Relaxed structures: YTaSi2

The amount of Hf in YTaSi2 was varied, by putting it in place of one Ta atom in cells of 32 and 16 atoms. In each cell the atoms and the lattice relaxed.

Hf substituting for Ta in YTaSi2 (Pmc21), 12.5% Hf, relaxed in r2SCAN (VASP):
32
Lattice="0 5.3737 7.0492 0 -5.3557 7.0356 7.6066 -5.3647 -0.0068" pbc="T T T"
Ta 0 -0.662 1.257
Y 5.705 -3.339 2.276
Si 5.695 -5.945 3.186
Si 1.912 -0.58 3.193
Si 0 -2.003 3.783
Si 3.805 -1.978 3.785
Ta 3.815 -4.71 4.784
Hf 0 0.664 4.782
Ta 3.791 0.655 4.791
Y 5.699 -7.371 5.804
Y 1.908 -2.006 5.811
Y 5.705 -2.003 5.815
Si 1.898 -4.782 6.733
Si 5.709 0.583 6.74
Si 5.694 -4.784 6.764
Si 1.912 0.581 6.77
Si 0 -3.382 7.297
Si 3.8 -3.382 7.304
Si 0 2.011 7.335
Si 3.806 1.983 7.311
Ta 3.801 -6.012 8.298
Ta 0 -0.632 8.323
Ta 3.805 -0.648 8.305
Y 1.902 -3.33 9.319
Y 5.694 -3.343 9.333
Y 1.912 2.022 9.34
Si 5.696 -5.92 10.256
Si 1.911 -0.555 10.263
Si 3.801 -1.969 10.827
Si 0 -1.929 10.811
Ta 0 0.673 11.82
Y 1.901 -1.994 12.858

Hf substituting for Ta in YTaSi2 (Pmc21), 12.5% Hf, relaxed in PBEsol (VASP):
32
Lattice="0 5.3265 6.9928 0 -5.3091 6.9796 7.5652 -5.3178 -0.0066" pbc="T T T"
Ta 0 -0.66 1.24
Y 5.675 -3.311 2.258
Si 5.662 -5.892 3.162
Si 1.903 -0.574 3.168
Si 0 -2.011 3.76
Si 3.786 -1.99 3.764
Ta 3.791 -4.662 4.74
Hf 0 0.662 4.739
Ta 3.774 0.655 4.747
Y 5.668 -7.306 5.756
Y 1.897 -1.988 5.762
Y 5.675 -1.986 5.768
Si 1.887 -4.741 6.68
Si 5.662 -4.743 6.709
Si 1.904 0.575 6.715
Si 5.678 0.576 6.686
Si 0 -3.321 7.248
Si 3.779 -3.323 7.254
Si 0 2.016 7.283
Si 3.786 1.994 7.261
Ta 3.781 -5.968 8.225
Ta 3.784 -0.65 8.232
Ta 0 -0.635 8.249
Y 1.891 -3.303 9.244
Y 5.663 -3.314 9.257
Y 1.902 2.004 9.263
Si 5.664 -5.867 10.173
Si 1.901 -0.549 10.18
Si 3.779 -1.981 10.75
Si 0 -1.935 10.731
Ta 0 0.672 11.72
Y 1.89 -1.977 12.754

Hf substituting for Ta in YTaSi2 (Pmc21), 25% Hf, relaxed in r2SCAN (VASP):
16
Lattice="-3.8013 5.3812 0.0146 -3.8013 -5.3812 -0.0146 3.8013 0.0193 7.0836" pbc="T T T"
Si -3.801 -3.393 0.263
Si -3.801 1.996 0.286
Ta -3.801 -0.655 1.27
Ta 0 -0.662 1.278
Y -1.897 -3.354 2.287
Y -1.904 2.028 2.301
Si -1.907 -0.569 3.21
Si -1.894 4.812 3.224
Si -3.801 -1.951 3.783
Si 0 -2.003 3.809
Ta -3.801 0.663 4.811
Hf 0 0.673 4.812
Y -1.906 -1.997 5.848
Y -1.895 3.384 5.863
Si -1.92 0.592 6.812
Si 1.92 0.592 6.812

Hf substituting for Ta in YTaSi2 (Pmc21), 25% Hf, relaxed in PBEsol (VASP):
16
Lattice="-3.7812 5.3353 0.014 -3.7812 -5.3353 -0.014 3.7812 0.0185 7.0245" pbc="T T T"
Si -3.781 -3.335 0.269
Si -3.781 2.004 0.291
Ta -3.781 -0.656 1.251
Ta 0 -0.663 1.26
Y -1.888 -3.326 2.269
Y -1.893 2.009 2.283
Si -1.896 -0.565 3.184
Si -1.885 4.77 3.198
Si -3.781 -1.955 3.757
Si 0 -2.014 3.785
Ta -3.781 0.662 4.765
Hf 0 0.67 4.767
Y -1.897 -1.98 5.797
Y -1.884 3.355 5.811
Si -1.911 0.586 6.754
Si 1.911 0.586 6.754
